Relaxed structures: Al2S2Se

In Al2S2Se, every Al atom was replaced by In or Sb. Each began in the structure of Al2S2Se, and the atoms and the lattice relaxed within its symmetry.

Al2S2Se (I41md), relaxed in PBEsol (VASP):
{"group": "I4_1md", "cell": {"a": 6.807, "c": 10.333}, "sites": [["Al", "8b", 0, 0.2256, 0.7495], ["S", "8b", 0, 0.251, 0.9691], ["Se", "4a", 0, 0, 0.3626]]}

In2S2Se (I41md), relaxed in PBEsol (VASP):
{"group": "I4_1md", "cell": {"a": 7.331, "c": 11.325}, "sites": [["In", "8b", 0, 0.2336, 0.751], ["S", "8b", 0, 0.2502, 0.9691], ["Se", "4a", 0, 0, 0.3596]]}
